Relaxed structures: HgInSb

In HgInSb, every Sb atom was replaced by As or Pb. Each began in the structure of HgInSb, and the atoms and the lattice relaxed within its symmetry.

HgInSb (C2/m), relaxed in TM (VASP):
{"group": "C2/m", "cell": {"a": 6.455, "b": 5.976, "c": 8.169, "beta": 102.12}, "sites": [["Hg", "4i", 0.2436, 0.5, 0.9933], ["In", "4i", 0.0715, 0, 0.3188], ["Sb", "4i", 0.0906, 0.5, 0.343]]}

HgInSb (C2/m), relaxed in WC (SIESTA):
{"group": "C2/m", "cell": {"a": 6.615, "b": 6.017, "c": 7.927, "beta": 101.95}, "sites": [["Hg", "4i", 0.2411, 0, 0.0023], ["In", "4i", 0.082, 0, 0.3242], ["Sb", "4i", 0.0877, 0.5, 0.3229]]}

HgInAs (C2/m), relaxed in r2SCAN (VASP):
{"group": "C2/m", "cell": {"a": 5.865, "b": 5.777, "c": 8.904, "beta": 105.25}, "sites": [["As", "4i", 0.1563, 0, 0.6397], ["Hg", "4i", 0.2427, 0, 0.9762], ["In", "4i", 0.175, 0.5, 0.6792]]}

HgInAs (C2/m), relaxed in TM (VASP):
{"group": "C2/m", "cell": {"a": 5.778, "b": 5.667, "c": 8.798, "beta": 106.17}, "sites": [["As", "4i", 0.1774, 0, 0.6351], ["Hg", "4i", 0.2366, 0, 0.9635], ["In", "4i", 0.1942, 0.5, 0.687]]}

HgInAs (C2/m), relaxed in WC (SIESTA):
{"group": "C2/m", "cell": {"a": 5.766, "b": 5.671, "c": 8.858, "beta": 106.95}, "sites": [["As", "4i", 0.1737, 0, 0.6405], ["Hg", "4i", 0.2369, 0, 0.9653], ["In", "4i", 0.1918, 0.5, 0.6973]]}

HgInPb (C2/m), unstable to distortion according to a learned potential, relaxed in r2SCAN (VASP):
{"group": "C2/m", "cell": {"a": 6.643, "b": 6.272, "c": 8.361, "beta": 100.67}, "sites": [["Hg", "4i", 0.2414, 0, 0.0034], ["In", "4i", 0.0824, 0, 0.3274], ["Pb", "4i", 0.0907, 0.5, 0.3255]]}

HgInPb (C2/m), unstable to distortion according to a learned potential, relaxed in TM (VASP):
{"group": "C2/m", "cell": {"a": 6.501, "b": 6.171, "c": 8.285, "beta": 101.5}, "sites": [["Hg", "4i", 0.2393, 0, 0.0012], ["In", "4i", 0.0826, 0, 0.3281], ["Pb", "4i", 0.0874, 0.5, 0.3242]]}

HgInPb (C2/m), unstable to distortion according to a learned potential, relaxed in WC (SIESTA):
{"group": "C2/m", "cell": {"a": 6.642, "b": 6.184, "c": 8.049, "beta": 101.92}, "sites": [["Hg", "4i", 0.23, 0, 0.0005], ["In", "4i", 0.0806, 0, 0.3272], ["Pb", "4i", 0.0808, 0.5, 0.3143]]}

HgInAs (C2/m), held on the lattice of HgInSb, relaxed in PBEsol (GPAW):
{"group": "C2/m", "cell": {"a": 6.506, "b": 5.981, "c": 8.144, "beta": 102.19}, "sites": [["As", "4i", 0.0767, 0.5, 0.3704], ["Hg", "4i", 0.2354, 0.5, 0.9906], ["In", "4i", 0.0778, 0, 0.3265]]}

HgInAs (C2/m), held on the lattice of HgInSb, relaxed in r2SCAN (VASP):
{"group": "C2/m", "cell": {"a": 6.599, "b": 6.075, "c": 8.49, "beta": 104.76}, "sites": [["As", "4i", 0.0209, 0.5, 0.6474], ["Hg", "4i", 0.2425, 0.5, 0.0355], ["In", "4i", 0.0635, 0, 0.3485]]}

HgInAs (C2/m), held on the lattice of HgInSb, relaxed in TM (VASP):
{"group": "C2/m", "cell": {"a": 6.452, "b": 5.978, "c": 8.155, "beta": 101.76}, "sites": [["As", "4i", 0.0751, 0.5, 0.3692], ["Hg", "4i", 0.2407, 0.5, 0.9977], ["In", "4i", 0.0834, 0, 0.3286]]}
